Computed properties of RbNa4AuP2 (R-3m)

This crystal was derived from RbK4CuSb2 (R-3m) by replacing Cu by Au, then replacing Sb by P, then replacing K by Na.

Method
HSE06: hybrid DFT (our DFT code), gave the structure
r2SCAN: meta-GGA DFT (our DFT code), relaxed for itself
PET-MAD-S 1.6+D3(BJ): machine-learned potential, relaxed for itself
MS2: meta-GGA DFT (GPAW), at the HSE06 geometry

Computing times, on virtual CPUs of a shared AMD EPYC server
Method | k-points | One run
HSE06 (our DFT code) | 6×6×6 | 27 s on 6 CPUs
r2SCAN (our DFT code) | 6×6×6 | 38 s on 1 CPU
MS2 (GPAW) | 6×6×6 | not given
SCAN+rVV10 (VASP) | 6×6×6 | not given
HSE03 (our DFT code) | 3×3×3 | 32 s on 1 CPU
PET-MAD-S 1.6+D3(BJ) | n/a | under 1 s on 1 CPU
One run is the wall time to compute the 8-atom cell from scratch, at fixed geometry with those k-points, plus any analysis of its bands, orbitals and charges, which differs between methods. Semilocal runs correct the energies, forces and stresses of HSE03 (our DFT code) for a coarse k-mesh, and a single run's time leaves them out.

An atom moved by 0.8 Å as the cell relaxed, so its bonds may not be those that it was built with. The formation energy's elemental references include orthorhombic P.

Structure
data_RbNa4AuP2
_symmetry_space_group_name_H-M 'R-3m'
_symmetry_Int_Tables_number 166
_cell_length_a 4.968
_cell_length_b 4.968
_cell_length_c 29.238
_cell_angle_alpha 90
_cell_angle_beta 90
_cell_angle_gamma 120
loop_
_atom_site_label
_atom_site_fract_x
_atom_site_fract_y
_atom_site_fract_z
Na1 0 0 0.1227
Na2 0 0 0.2512
Au1 0 0 0.5
Rb1 0 0 0
P1 0 0 0.4182

Properties
Band gap (eV): HSE06 gives 1.15, r2SCAN gives 0.79, MS2 gives 0.78
Formation energy (eV/atom): HSE06 gives −0.460, r2SCAN gives −0.533, PET-MAD-S 1.6+D3(BJ) gives −0.555
Volume per atom (Å³): HSE06 gives 26.04, r2SCAN gives 25.71, PET-MAD-S 1.6+D3(BJ) gives 24.74
Bulk modulus (GPa): PET-MAD-S 1.6+D3(BJ) gives 23
Harmonic-mean electron mass (m_e): r2SCAN gives 0.543
Harmonic-mean hole mass (m_e): r2SCAN gives 0.63
Shear modulus (GPa): PET-MAD-S 1.6+D3(BJ) gives 13

In HSE06 the gap is indirect.

Stability
At 0 K, HSE06 finds no imaginary vibration at the zone centre.